Relaxed structures: YTaO4

In YTaO4, a fraction x of the Y atoms was replaced by La. Every composition used one cell of 12 atoms with 2 of these sites, and the atoms and the lattice relaxed.

YTaO4 (C2/c), relaxed in r2SCAN (VASP):
{"group": "C2/c", "cell": {"a": 6.995, "b": 10.974, "c": 5.066, "beta": 130.63}, "sites": [["O", "8f", 0.1579, 0.29, 0.1608], ["O", "8f", 0.2427, 0.4686, 0.713], ["Ta", "4e", 0, 0.3983, 0.25], ["Y", "4e", 0, 0.1316, 0.75]]}

YTaO4 (C2/c), relaxed in SOGGA11 (VASP):
{"group": "C2/c", "cell": {"a": 6.887, "b": 11.186, "c": 5.067, "beta": 128.83}, "sites": [["O", "8f", 0.1515, 0.2952, 0.1533], ["O", "8f", 0.2388, 0.468, 0.7238], ["Ta", "4e", 0, 0.4095, 0.25], ["Y", "4e", 0, 0.1383, 0.75]]}

YTaO4 (C2/c), relaxed in vdW-DF-cx (SIESTA):
{"group": "C2/c", "cell": {"a": 6.971, "b": 10.929, "c": 5.056, "beta": 130.62}, "sites": [["O", "8f", 0.1588, 0.2887, 0.1617], ["O", "8f", 0.2434, 0.469, 0.7148], ["Ta", "4e", 0, 0.3982, 0.25], ["Y", "4e", 0, 0.1315, 0.75]]}

LaYTa2O8 (C2), relaxed in r2SCAN (VASP):
{"group": "C2", "cell": {"a": 7.119, "b": 11.213, "c": 5.116, "beta": 129.9}, "sites": [["La", "2b", 0, 0.1327, 0.5], ["O", "4c", 0.1413, 0.7091, 0.396], ["O", "4c", 0.164, 0.2955, 0.9262], ["O", "4c", 0.2341, 0.4661, 0.4592], ["O", "4c", 0.2386, 0.5294, 0.9509], ["Ta", "2a", 0, 0.4009, 0], ["Ta", "2b", 0, 0.5988, 0.5], ["Y", "2a", 0, 0.8676, 0]]}

LaYTa2O8 (C2), relaxed in SOGGA11 (VASP):
{"group": "C2", "cell": {"a": 6.99, "b": 11.404, "c": 5.093, "beta": 127.32}, "sites": [["La", "2b", 0, 0.1493, 0.5], ["O", "4c", 0.1345, 0.7033, 0.3861], ["O", "4c", 0.1581, 0.2989, 0.9195], ["O", "4c", 0.2265, 0.466, 0.4685], ["O", "4c", 0.2297, 0.5294, 0.9629], ["Ta", "2a", 0, 0.4145, 0], ["Ta", "2b", 0, 0.5848, 0.5], ["Y", "2a", 0, 0.8562, 0]]}

LaYTa2O8 (C2), relaxed in vdW-DF-cx (SIESTA):
{"group": "C2", "cell": {"a": 7.097, "b": 11.162, "c": 5.105, "beta": 129.83}, "sites": [["La", "2b", 0, 0.1327, 0.5], ["O", "4c", 0.1415, 0.7106, 0.3962], ["O", "4c", 0.1659, 0.2941, 0.929], ["O", "4c", 0.2343, 0.4665, 0.4615], ["O", "4c", 0.239, 0.5287, 0.9528], ["Ta", "2a", 0, 0.401, 0], ["Ta", "2b", 0, 0.5987, 0.5], ["Y", "2a", 0, 0.8678, 0]]}

LaTaO4 (C2/c), relaxed in r2SCAN (VASP):
{"group": "C2/c", "cell": {"a": 7.249, "b": 11.468, "c": 5.157, "beta": 129.32}, "sites": [["La", "4e", 0, 0.1329, 0.75], ["O", "8f", 0.1488, 0.2962, 0.1623], ["O", "8f", 0.2302, 0.4684, 0.6976], ["Ta", "4e", 0, 0.4033, 0.25]]}

LaTaO4 (C2/c), relaxed in vdW-DF-cx (SIESTA):
{"group": "C2/c", "cell": {"a": 7.227, "b": 11.41, "c": 5.147, "beta": 129.19}, "sites": [["La", "4e", 0, 0.1326, 0.75], ["O", "8f", 0.1496, 0.2948, 0.1641], ["O", "8f", 0.2301, 0.4691, 0.7001], ["Ta", "4e", 0, 0.4037, 0.25]]}
